Relaxed structures: CuCr2O4

One point defect at a time was put into CuCr2O4: Cu-on-Cr antisite; Cr-on-Cu antisite; H interstitial. The perfect cell has 28 atoms. Its lattice was held, and the atoms relaxed.

A neutral Cu-on-Cr antisite in CuCr2O4 (Fd-3m), 28-atom cell, spin-polarized, relaxed in r2SCAN (doubtful):
{"group": "P2/m", "cell": {"a": 5.867, "b": 5.867, "c": 8.297, "beta": 90.0}, "sites": [["Cr", "1d", 0.5, 0, 0], ["Cr", "1f", 0, 0.5, 0.5], ["Cr", "1h", 0.5, 0.5, 0.5], ["Cr", "4o", 0.2499, 0.2485, 0.2493], ["Cu", "1a", 0, 0, 0], ["Cu", "2m", 0.2462, 0, 0.6267], ["Cu", "2n", 0.2514, 0.5, 0.8776], ["O", "2m", 0.0323, 0, 0.2487], ["O", "2m", 0.475, 0, 0.2388], ["O", "2n", 0.0246, 0.5, 0.2632], ["O", "2n", 0.4742, 0.5, 0.2641], ["O", "4o", 0.2505, 0.2769, 0.4877], ["O", "4o", 0.2594, 0.2295, 0.0164]]}

A neutral Cu-on-Cr antisite in CuCr2O4 (Fd-3m), 28-atom cell, spin-polarized, relaxed in PBEsol (doubtful):
{"group": "P2/m", "cell": {"a": 5.828, "b": 5.828, "c": 8.243, "beta": 90.0}, "sites": [["Cr", "1d", 0.5, 0, 0], ["Cr", "1f", 0, 0.5, 0.5], ["Cr", "1h", 0.5, 0.5, 0.5], ["Cr", "4o", 0.2498, 0.2482, 0.249], ["Cu", "1a", 0, 0, 0], ["Cu", "2m", 0.2461, 0, 0.627], ["Cu", "2n", 0.249, 0.5, 0.8783], ["O", "2m", 0.0391, 0, 0.2565], ["O", "2m", 0.4767, 0, 0.2386], ["O", "2n", 0.0253, 0.5, 0.2631], ["O", "2n", 0.4736, 0.5, 0.2649], ["O", "4o", 0.2513, 0.2788, 0.4875], ["O", "4o", 0.2634, 0.2308, 0.019]]}

A neutral Cu-on-Cr antisite in CuCr2O4 (Fd-3m), 28-atom cell, spin-polarized, relaxed in r2SCAN+rVV10 (doubtful):
{"group": "P2/m", "cell": {"a": 5.85, "b": 5.85, "c": 8.273, "beta": 90.0}, "sites": [["Cr", "1d", 0.5, 0, 0], ["Cr", "1f", 0, 0.5, 0.5], ["Cr", "1h", 0.5, 0.5, 0.5], ["Cr", "4o", 0.2496, 0.2486, 0.2492], ["Cu", "1a", 0, 0, 0], ["Cu", "2m", 0.2467, 0, 0.6265], ["Cu", "2n", 0.2512, 0.5, 0.8773], ["O", "2m", 0.0316, 0, 0.2483], ["O", "2m", 0.4752, 0, 0.2389], ["O", "2n", 0.0242, 0.5, 0.2631], ["O", "2n", 0.4745, 0.5, 0.2638], ["O", "4o", 0.2504, 0.2765, 0.4878], ["O", "4o", 0.2592, 0.2297, 0.016]]}

A neutral Cr-on-Cu antisite in CuCr2O4 (Fd-3m), 28-atom cell, spin-polarized, relaxed in r2SCAN:
{"group": "P-4m2", "cell": {"a": 5.867, "c": 8.297}, "sites": [["Cr", "1c", 0.5, 0.5, 0.5], ["Cr", "4j", 0, 0.2455, 0.3757], ["Cr", "4k", 0.2501, 0.5, 0.1233], ["Cu", "1a", 0, 0, 0], ["Cu", "2g", 0, 0.5, 0.7531], ["O", "4j", 0, 0.2235, 0.6125], ["O", "4j", 0, 0.2766, 0.1418], ["O", "4k", 0.2332, 0.5, 0.3709], ["O", "4k", 0.2756, 0.5, 0.8895]]}

A neutral Cr-on-Cu antisite in CuCr2O4 (Fd-3m), 28-atom cell, spin-polarized, relaxed in PBEsol:
{"group": "P-4m2", "cell": {"a": 5.828, "c": 8.243}, "sites": [["Cr", "1c", 0.5, 0.5, 0.5], ["Cr", "4j", 0, 0.2455, 0.3751], ["Cr", "4k", 0.2504, 0.5, 0.1231], ["Cu", "1a", 0, 0, 0], ["Cu", "2g", 0, 0.5, 0.7509], ["O", "4j", 0, 0.2237, 0.6127], ["O", "4j", 0, 0.2775, 0.1409], ["O", "4k", 0.2322, 0.5, 0.3683], ["O", "4k", 0.2757, 0.5, 0.8888]]}

A neutral Cr-on-Cu antisite in CuCr2O4 (Fd-3m), 28-atom cell, spin-polarized, relaxed in r2SCAN+rVV10:
{"group": "P-4m2", "cell": {"a": 5.85, "c": 8.273}, "sites": [["Cr", "1c", 0.5, 0.5, 0.5], ["Cr", "4j", 0, 0.2455, 0.3756], ["Cr", "4k", 0.2501, 0.5, 0.1233], ["Cu", "1a", 0, 0, 0], ["Cu", "2g", 0, 0.5, 0.7527], ["O", "4j", 0, 0.2239, 0.6128], ["O", "4j", 0, 0.2762, 0.1413], ["O", "4k", 0.2332, 0.5, 0.3707], ["O", "4k", 0.2753, 0.5, 0.8891]]}

A neutral H interstitial in CuCr2O4 (Fd-3m), 28-atom cell, spin-polarized, relaxed in r2SCAN:
29
Lattice="4.1483 -4.1483 0 4.1483 4.1483 0 0 0 8.2966" pbc="T T T"
Cu 4.115 -0.057 0.034
O 7.337 0.87 0.949
O 5.042 3.165 0.949
Cr 3.077 3.053 1.024
O 5.265 -1.215 1.135
Cr 0.999 0.976 1.134
O 2.957 1.093 1.135
Cu 6.217 2.045 2.085
O 1.143 1.119 3.044
O 2.999 2.975 2.98
Cr 5.177 -1.053 3.093
Cr 3.119 1.005 3.093
O 3.221 -0.951 3.236
O 5.084 0.913 3.182
Cu 4.133 4.11 4.155
O 5.088 -0.896 5.06
O 3.276 0.916 5.06
Cr 5.225 1.053 5.142
Cr 3.138 -1.034 5.214
O 3.035 -2.998 5.317
O 1.174 -1.137 5.317
Cu 2.515 2.491 5.742
H 1.495 1.471 6.913
O 5.281 1.109 7.144
O 2.995 -1.177 7.189
Cr 7.209 1.018 7.284
Cr 5.189 3.037 7.284
O 0.908 0.884 7.429
O 3.23 3.206 7.362

A neutral H interstitial in CuCr2O4 (Fd-3m), 28-atom cell, spin-polarized, relaxed in PBEsol:
29
Lattice="4.1214 -4.1214 0 4.1214 4.1214 0 0 0 8.2427" pbc="T T T"
Cu 4.099 -0.046 0.04
O 7.31 0.882 0.938
O 5.027 3.165 0.938
Cr 3.076 3.053 1.041
O 5.25 -1.187 1.136
Cr 1.008 0.985 1.12
O 2.957 1.106 1.136
Cu 6.182 2.037 2.065
O 1.134 1.11 3.022
O 2.976 2.953 2.972
Cr 5.138 -1.049 3.072
Cr 3.096 0.993 3.072
O 3.196 -0.948 3.204
O 5.043 0.899 3.181
Cu 4.091 4.068 4.137
O 5.034 -0.914 5.018
O 3.231 0.889 5.018
Cr 5.172 1.028 5.127
Cr 3.091 -1.054 5.162
O 2.999 -2.99 5.28
O 1.155 -1.145 5.28
Cu 2.518 2.494 5.72
H 1.493 1.47 6.823
O 2.976 -1.169 7.117
O 5.241 1.096 7.106
Cr 7.157 1.014 7.238
Cr 5.159 3.013 7.238
O 3.215 3.192 7.342
O 0.902 0.879 7.372

A neutral H interstitial in CuCr2O4 (Fd-3m), 28-atom cell, spin-polarized, relaxed in r2SCAN+rVV10:
29
Lattice="4.1363 -4.1363 0 4.1363 4.1363 0 0 0 8.2727" pbc="T T T"
Cu 4.108 -0.051 0.033
O 7.316 0.871 0.948
O 5.031 3.156 0.948
Cr 3.07 3.046 1.025
O 5.249 -1.207 1.133
Cr 0.998 0.975 1.127
O 2.952 1.09 1.133
Cu 6.2 2.041 2.078
O 1.137 1.114 3.036
O 2.991 2.967 2.976
Cr 5.16 -1.051 3.086
Cr 3.109 1 3.086
O 3.208 -0.952 3.224
O 5.069 0.909 3.174
Cu 4.121 4.098 4.141
O 5.069 -0.901 5.047
O 3.259 0.909 5.047
Cr 5.206 1.046 5.131
Cr 3.124 -1.036 5.197
O 3.025 -2.995 5.3
O 1.165 -1.135 5.3
Cu 2.513 2.49 5.727
H 1.496 1.473 6.883
O 5.263 1.104 7.126
O 2.988 -1.172 7.167
Cr 7.189 1.015 7.263
Cr 5.175 3.029 7.263
O 3.22 3.196 7.345
O 0.909 0.886 7.403
